Computed properties of RuCuAl (I4mm)

The starting structure is that of RuAl2 (I4/mmm), with 1/2 of the Al replaced by Cu in one ordered arrangement.

How was it computed?
Structure relaxed by PBEsol in the program VASP. Relaxed separately: the machine-learned potential PET-OMAD-S.

Computing times, on virtual CPUs of a shared server
Method | k-points | One run
PBEsol (VASP) | 12×12×12 | 39 s on 1 CPU
r2SCAN (VASP) | 12×12×12 | 4.3 min on 1 CPU
PET-OMAD-S | n/a | under 1 s on 1 CPU
One run is the wall time to compute the 3-atom cell from scratch, at fixed geometry with those k-points, plus any analysis of its bands, orbitals and charges, which differs between methods.

A machine-learned potential finds that this structure, once disturbed, distorts and gains at least 28 meV per atom. The density of states is a broadened average over interpolated bands, and can be 20% or more from the value at the Fermi level itself. The Fermi velocity is from interpolated bands, which at times puts it 10 to 20% too low. The k-mesh alone can make changes of about 3% in the density of states, so its trend here is hardly resolved.

Where are the atoms?
data_RuCuAl
_symmetry_space_group_name_H-M 'I4mm'
_symmetry_Int_Tables_number 107
_cell_length_a 2.984
_cell_length_b 2.984
_cell_length_c 8.659
_cell_angle_alpha 90
_cell_angle_beta 90
_cell_angle_gamma 90
loop_
_atom_site_label
_atom_site_fract_x
_atom_site_fract_y
_atom_site_fract_z
Al1 0 0 0.3338
Cu1 0 0 0.6706
Ru1 0 0 0.9957

What does the calculation predict?
Property | Method and value
Formation energy (eV/atom) | PBEsol gives −0.161, PET-OMAD-S gives −0.183
Volume per atom (Å³) | PBEsol gives 12.85, PET-OMAD-S gives 12.76
Bulk modulus (GPa) | PET-OMAD-S gives 183
Density of states at E_F (states/eV per atom) | PBEsol gives 0.98
Mean Fermi velocity (10⁵ m/s) | PBEsol gives 2.9

It has no band gap in PBEsol, and the states at the Fermi level are mainly Ru d.

What is known of its stability?
At 0 K, PET-OMAD-S finds it unstable, with imaginary vibration in a supercell of 24 atoms (down to 80i cm⁻¹).